Relaxed structures: In2Al2P3Sb

Biaxial strain was applied to In2Al2P3Sb in the (11-20) plane. Positive strain is tensile. Indices refer to the conventional cell of the ordered crystal (R3m). The atoms and the rest of the lattice relaxed, so that the only stress is the imposed one.

In2Al2P3Sb (R3m), relaxed in r2SCAN (VASP):
{"group": "R3m", "cell": {"a": 4.115, "c": 40.942}, "sites": [["Al", "3a", 0, 0, 0.0058], ["Al", "3a", 0, 0, 0.4979], ["In", "3a", 0, 0, 0.2431], ["In", "3a", 0, 0, 0.7518], ["P", "3a", 0, 0, 0.1809], ["P", "3a", 0, 0, 0.4403], ["P", "3a", 0, 0, 0.689], ["Sb", "3a", 0, 0, 0.9412]]}

In2Al2P3Sb (R3m), relaxed in PBEsol (VASP):
{"group": "R3m", "cell": {"a": 4.099, "c": 40.855}, "sites": [["Al", "3a", 0, 0, 0.0062], ["Al", "3a", 0, 0, 0.4979], ["In", "3a", 0, 0, 0.2428], ["In", "3a", 0, 0, 0.7518], ["P", "3a", 0, 0, 0.1808], ["P", "3a", 0, 0, 0.4402], ["P", "3a", 0, 0, 0.6891], ["Sb", "3a", 0, 0, 0.9414]]}

In2Al2P3Sb (R3m), -1% biaxial strain in the (11-20) plane, relaxed in r2SCAN (VASP):
{"group": "Cm", "cell": {"a": 7.058, "b": 4.144, "c": 13.716, "beta": 99.88}, "sites": [["Al", "2a", 0.0027, 0.5, 0.506], ["Al", "2a", 0.4929, 0.5, 0.9819], ["In", "2a", 0.2466, 0, 0.7444], ["In", "2a", 0.2552, 0.5, 0.2706], ["P", "2a", 0.0604, 0.5, 0.6795], ["P", "2a", 0.3112, 0, 0.9335], ["P", "2a", 0.321, 0.5, 0.4578], ["Sb", "2a", 0.0599, 0, 0.1764]]}

In2Al2P3Sb (R3m), -1% biaxial strain in the (11-20) plane, relaxed in PBEsol (VASP):
{"group": "Cm", "cell": {"a": 7.028, "b": 4.133, "c": 13.684, "beta": 99.86}, "sites": [["Al", "2a", 0.0026, 0.5, 0.5059], ["Al", "2a", 0.4917, 0.5, 0.9806], ["In", "2a", 0.2464, 0, 0.7444], ["In", "2a", 0.2558, 0.5, 0.2716], ["P", "2a", 0.0606, 0.5, 0.6799], ["P", "2a", 0.3108, 0, 0.9333], ["P", "2a", 0.3216, 0.5, 0.4583], ["Sb", "2a", 0.0605, 0, 0.1759]]}

In2Al2P3Sb (R3m), -2% biaxial strain in the (11-20) plane, relaxed in r2SCAN (VASP):
{"group": "Cm", "cell": {"a": 6.986, "b": 4.175, "c": 13.577, "beta": 99.88}, "sites": [["Al", "2a", 0.0036, 0.5, 0.5057], ["Al", "2a", 0.4915, 0.5, 0.981], ["In", "2a", 0.2447, 0, 0.744], ["In", "2a", 0.253, 0.5, 0.2706], ["P", "2a", 0.0612, 0.5, 0.68], ["P", "2a", 0.3116, 0, 0.9339], ["P", "2a", 0.3237, 0.5, 0.4585], ["Sb", "2a", 0.0607, 0, 0.1763]]}

In2Al2P3Sb (R3m), -2% biaxial strain in the (11-20) plane, relaxed in PBEsol (VASP):
{"group": "Cm", "cell": {"a": 6.957, "b": 4.169, "c": 13.546, "beta": 99.86}, "sites": [["Al", "2a", 0.0035, 0.5, 0.5056], ["Al", "2a", 0.4893, 0.5, 0.9795], ["In", "2a", 0.2444, 0, 0.744], ["In", "2a", 0.2535, 0.5, 0.2716], ["P", "2a", 0.0616, 0.5, 0.6804], ["P", "2a", 0.311, 0, 0.9339], ["P", "2a", 0.3248, 0.5, 0.4592], ["Sb", "2a", 0.0618, 0, 0.1758]]}

In2Al2P3Sb (R3m), -3% biaxial strain in the (11-20) plane, relaxed in r2SCAN (VASP):
{"group": "Cm", "cell": {"a": 6.915, "b": 4.209, "c": 13.438, "beta": 99.88}, "sites": [["Al", "2a", 0.005, 0.5, 0.5053], ["Al", "2a", 0.4899, 0.5, 0.9801], ["In", "2a", 0.2426, 0, 0.7436], ["In", "2a", 0.2499, 0.5, 0.2706], ["P", "2a", 0.0621, 0.5, 0.6805], ["P", "2a", 0.3123, 0, 0.9344], ["P", "2a", 0.3273, 0.5, 0.4593], ["Sb", "2a", 0.061, 0, 0.1763]]}

In2Al2P3Sb (R3m), -3% biaxial strain in the (11-20) plane, relaxed in PBEsol (VASP):
{"group": "Cm", "cell": {"a": 6.886, "b": 4.207, "c": 13.408, "beta": 99.86}, "sites": [["Al", "2a", 0.0051, 0.5, 0.5051], ["Al", "2a", 0.4869, 0.5, 0.9784], ["In", "2a", 0.2421, 0, 0.7436], ["In", "2a", 0.2504, 0.5, 0.2716], ["P", "2a", 0.0626, 0.5, 0.681], ["P", "2a", 0.3114, 0, 0.9345], ["P", "2a", 0.3289, 0.5, 0.4601], ["Sb", "2a", 0.0626, 0, 0.1758]]}

In2Al2P3Sb (R3m), -3% biaxial strain in the (11-20) plane, other dimensions held, relaxed in r2SCAN (VASP):
{"group": "Cm", "cell": {"a": 6.915, "b": 4.116, "c": 13.438, "beta": 99.88}, "sites": [["Al", "2a", 0.0037, 0.5, 0.5054], ["Al", "2a", 0.4911, 0.5, 0.9802], ["In", "2a", 0.2449, 0, 0.7443], ["In", "2a", 0.253, 0.5, 0.2714], ["P", "2a", 0.0611, 0.5, 0.6799], ["P", "2a", 0.3118, 0, 0.9342], ["P", "2a", 0.3244, 0.5, 0.4592], ["Sb", "2a", 0.0599, 0, 0.1754]]}

In2Al2P3Sb (R3m), -3% biaxial strain in the (11-20) plane, other dimensions held, relaxed in PBEsol (VASP):
{"group": "Cm", "cell": {"a": 6.886, "b": 4.099, "c": 13.408, "beta": 99.86}, "sites": [["Al", "2a", 0.0037, 0.5, 0.5053], ["Al", "2a", 0.4892, 0.5, 0.9786], ["In", "2a", 0.2447, 0, 0.7443], ["In", "2a", 0.2541, 0.5, 0.2727], ["P", "2a", 0.0612, 0.5, 0.6803], ["P", "2a", 0.3111, 0, 0.9342], ["P", "2a", 0.3253, 0.5, 0.46], ["Sb", "2a", 0.0608, 0, 0.1747]]}
